Tetragonal CaAg3In from first principles

The starting structure is a calculated one from the Alexandria database (agm003716171).

Our DFT code relaxed the cell in r2SCAN, with our DFT code's soft PAW datasets, plane waves to 500 eV, Gaussian smearing of 0.1 eV. A copy was also relaxed with PBEsol (our DFT code) and the machine-learned potential PET-OMAD-S.

Computing times, on virtual CPUs of a shared AMD EPYC server
Method | k-points | One run
r2SCAN (our DFT code) | 9×9×9 | 73 s on 1 CPU
r2SCAN (GPAW) | 9×9×9 | not given
PBEsol (our DFT code) | 9×9×9 | 42 s on 1 CPU
r2SCAN+SOC (our DFT code) | 9×9×9 | 2 min on 1 CPU
HSE06 (our DFT code) | 9×9×9 | 63 s on 8 CPUs
HISS+SOC (our DFT code) | 9×9×9 | 4.6 min on 16 CPUs
PET-OMAD-S | n/a | under 1 s on 1 CPU
One run is the wall time to compute the 5-atom cell from scratch, at fixed geometry with those k-points, plus any analysis of its bands, orbitals and charges, which differs between methods.

The density of states is a broadened average over interpolated bands, and can be 20% or more from the value at the Fermi level itself.

The crystal is tetragonal (I4mm). Its primitive cell in POSCAR format:
CaAg3In
1.0
0 -4.1841 0
-4.1841 0 0
2.0921 -2.0921 -6.4673
Ca Ag In
1 3 1
Direct
0.0025 0.9975 0.9951
0.4176 0.5824 0.1648
0.7739 0.7261 0.4522
0.2739 0.2261 0.4522
0.6287 0.3713 0.7427

Formation energy (eV/atom): r2SCAN gives −0.188, PBEsol gives −0.173, PET-OMAD-S gives −0.163
Volume per atom (Å³): r2SCAN gives 22.64, PBEsol gives 21.88, PET-OMAD-S gives 21.92
Density of states at E_F (states/eV per atom): r2SCAN gives 0.40, PBEsol gives 0.42
Highest phonon at Γ (cm⁻¹): PBEsol gives 176, PET-OMAD-S gives 178

It has no band gap in r2SCAN. It has none in HSE06 or HISS+SOC either.

At 0 K, PBEsol finds almost no stiffness against one strain.